Relaxed structures: Fe13Ge3

In Fe13Ge3, one Fe atom in 26 (site 2 of 4) was replaced by Mg, Au or Bi. All runs used one cell of 32 atoms, in which the atoms and the lattice relaxed.

Mg substituting for Fe (site 2 of 4) in Fe13Ge3 (Pm-3m), 1 in 26, spin-polarized, relaxed in r2SCAN:
{"group": "Fm-3m", "cell": {"a": 11.583}, "sites": [["Fe", "4b", 0, 0, 0.5], ["Fe", "8c", 0.25, 0.25, 0.25], ["Fe", "24e", 0, 0, 0.2475], ["Fe", "32f", 0.1224, 0.1224, 0.3776], ["Fe", "32f", 0.1274, 0.1274, 0.1274], ["Ge", "24d", 0, 0.25, 0.25], ["Mg", "4a", 0, 0, 0]]}

Mg substituting for Fe (site 2 of 4) in Fe13Ge3 (Pm-3m), 1 in 26, spin-polarized, relaxed in PBEsol:
{"group": "Fm-3m", "cell": {"a": 11.302}, "sites": [["Fe", "4b", 0, 0, 0.5], ["Fe", "8c", 0.25, 0.25, 0.25], ["Fe", "24e", 0, 0, 0.2488], ["Fe", "32f", 0.1232, 0.1232, 0.3768], ["Fe", "32f", 0.128, 0.128, 0.128], ["Ge", "24d", 0, 0.25, 0.25], ["Mg", "4a", 0, 0, 0]]}

Au substituting for Fe (site 2 of 4) in Fe13Ge3 (Pm-3m), 1 in 26, spin-polarized, relaxed in r2SCAN:
{"group": "Fm-3m", "cell": {"a": 11.608}, "sites": [["Au", "4a", 0, 0, 0], ["Fe", "4b", 0, 0, 0.5], ["Fe", "8c", 0.25, 0.25, 0.25], ["Fe", "24e", 0, 0, 0.248], ["Fe", "32f", 0.1222, 0.1222, 0.3778], ["Fe", "32f", 0.1283, 0.1283, 0.1283], ["Ge", "24d", 0, 0.25, 0.25]]}

Au substituting for Fe (site 2 of 4) in Fe13Ge3 (Pm-3m), 1 in 26, spin-polarized, relaxed in PBEsol:
{"group": "Fm-3m", "cell": {"a": 11.318}, "sites": [["Au", "4a", 0, 0, 0], ["Fe", "4b", 0, 0, 0.5], ["Fe", "8c", 0.25, 0.25, 0.25], ["Fe", "24e", 0, 0, 0.2479], ["Fe", "32f", 0.1231, 0.1231, 0.3769], ["Fe", "32f", 0.1298, 0.1298, 0.1298], ["Ge", "24d", 0, 0.25, 0.25]]}

Bi substituting for Fe (site 2 of 4) in Fe13Ge3 (Pm-3m), 1 in 26, spin-polarized, relaxed in r2SCAN:
{"group": "Fm-3m", "cell": {"a": 11.654}, "sites": [["Bi", "4a", 0, 0, 0], ["Fe", "4b", 0, 0, 0.5], ["Fe", "8c", 0.25, 0.25, 0.25], ["Fe", "24e", 0, 0, 0.2493], ["Fe", "32f", 0.1216, 0.1216, 0.3784], ["Fe", "32f", 0.131, 0.131, 0.131], ["Ge", "24d", 0, 0.25, 0.25]]}

Bi substituting for Fe (site 2 of 4) in Fe13Ge3 (Pm-3m), 1 in 26, spin-polarized, relaxed in PBEsol:
{"group": "Fm-3m", "cell": {"a": 11.365}, "sites": [["Bi", "4a", 0, 0, 0], ["Fe", "4b", 0, 0, 0.5], ["Fe", "8c", 0.25, 0.25, 0.25], ["Fe", "24e", 0, 0, 0.2542], ["Fe", "32f", 0.1232, 0.1232, 0.3768], ["Fe", "32f", 0.1302, 0.1302, 0.1302], ["Ge", "24d", 0, 0.25, 0.25]]}
